Computed properties of YLu3Sb2Se2 (Cm)

This crystal was built from Y2SbTe (R-3m) by replacing 75% of the Y by Lu in an ordered pattern, then replacing Te by Se.

How was it computed?
r2SCAN: meta-GGA DFT, gave the structure
PBEsol: plane-wave DFT, relaxed for itself
SevenNet-0: machine-learned potential, relaxed for itself

Computing times, on virtual CPUs of a shared AMD EPYC server
Method | k-points | One run
r2SCAN | 9×9×5 | 2.4 min on 2 CPUs
PBEsol | 9×9×5 | 2.6 min on 1 CPU
r2SCAN+SOC | 9×9×5 | 2.4 min on 8 CPUs
HSE06 | 7×7×4 | 90 s on 8 CPUs
SevenNet-0 | n/a | under 1 s on 1 CPU
One run is the wall time to compute the 8-atom cell from scratch, at fixed geometry with those k-points, plus any analysis of its bands, orbitals and charges, which differs between methods.

The density of states is a broadened average over interpolated bands, and can be 20% or more from the value at the Fermi level itself.

Where are the atoms?
The crystal is monoclinic (Cm). Its primitive cell in POSCAR format:
YLu3Sb2Se2
1.0
-2.0854 3.612 0
2.083 -1.2054 -6.7694
-6.2516 -3.6094 -0.0021
Lu Y Sb Se
3 1 2 2
Direct
0.6283 0.2565 0.8751
0.1327 0.2653 0.3786
0.37 0.74 0.1235
0.8691 0.7382 0.6228
0.0009 0.0018 0.0048
0.5028 0.0056 0.4964
0.7491 0.4983 0.2433
0.2471 0.4943 0.7555

What is known of its stability?
At 0 K, r2SCAN finds no imaginary vibration at the zone centre.

What does the calculation predict?
Property | r2SCAN | PBEsol | SevenNet-0
Formation energy (eV/atom) | −1.560 | −1.381 | −1.412
Volume per atom (Å³) | 25.48 | 24.57 | 25.58
Bulk modulus (GPa) | n/a | 77 | 77
Density of states at E_F (states/eV per atom) | 0.37 | 0.38 | n/a
Shear modulus (GPa) | n/a | 45 | 25
Debye temperature from elasticity (K) | n/a | 260 | 197
Highest phonon at Γ (cm⁻¹) | 183 | 188 | 158

It has no band gap in r2SCAN, and the states at the Fermi level are mainly Lu d and Y d. It has none in HSE06 either.